Crystal record: Rh2PtCu2Al3 (Cmm2)

Rh2PtCu2Al3 was derived from Ir2PtCu2Al3 (Cmm2; itself made from IrCuAl2 by substitution) by replacing Ir by Rh.

How was it computed?
Structure relaxed by PBEsol in a DFT program. Relaxed separately: the hybrid HSE06.

Computing times, on virtual CPUs of a shared AMD EPYC server
Method | k-points | One run
PBEsol | 8×8×6 | 67 s on 1 CPU
r2SCAN | 8×8×6 | 72 s on 2 CPUs
HSE12s | 7×7×5 | 1.7 min on 4 CPUs
HSE06 | 7×7×5 | 62 s on 4 CPUs
One run is the wall time to compute the 8-atom cell from scratch, at fixed geometry with those k-points, plus any analysis of its bands, orbitals and charges, which differs between methods.

The resistivity is only the part that phonons cause in a perfect, ordered crystal, by the Boltzmann equation with harmonic phonons and no thermal expansion. In tests, half of 74 compounds measured 1.1 to 2 times r2SCAN's value, or 1.2 to 2.1 times PBEsol's, in part from their defects. A quarter measured more, carbides often several times as much, and a few about a third less than was computed. Spin-orbit coupling is left out, and can matter with Pt: in tests with Ta, W, Re, Ir and Pt, leaving it out put the resistivity 4 to 36% low. The mean over directions is the inverse of the mean conductivity, and is near a polycrystal's value. HSE06 tends to make a metal's bands too wide and its moments too large, so a GGA is often nearer to measurement.

Where are the atoms?
data_Rh2PtCu2Al3
_symmetry_space_group_name_H-M 'Cmm2'
_symmetry_Int_Tables_number 35
_cell_length_a 5.476
_cell_length_b 7.145
_cell_length_c 5.452
_cell_angle_alpha 90
_cell_angle_beta 90
_cell_angle_gamma 90
loop_
_atom_site_label
_atom_site_fract_x
_atom_site_fract_y
_atom_site_fract_z
Al1 0.25 0.25 0.5148
Al2 0 0 0.2075
Cu1 0.25 0.25 0.0079
Rh1 0 0.5 0.2641
Rh2 0 0 0.7167
Pt1 0 0.5 0.7663

What is known of its stability?
At 0 K, PBEsol finds no imaginary vibration in a supercell of 144 atoms.

What does the calculation predict?
Formation energy (eV/atom): PBEsol gives −0.566, HSE06 gives −0.705
Volume per atom (Å³): PBEsol gives 13.33, HSE06 gives 13.49
Resistivity from phonons at 300 K (mean over directions), in μΩ cm: PBEsol gives 17.3
Bulk modulus (GPa): PBEsol gives 186

It has no band gap in PBEsol. It has none in HSE12s or HSE06 either.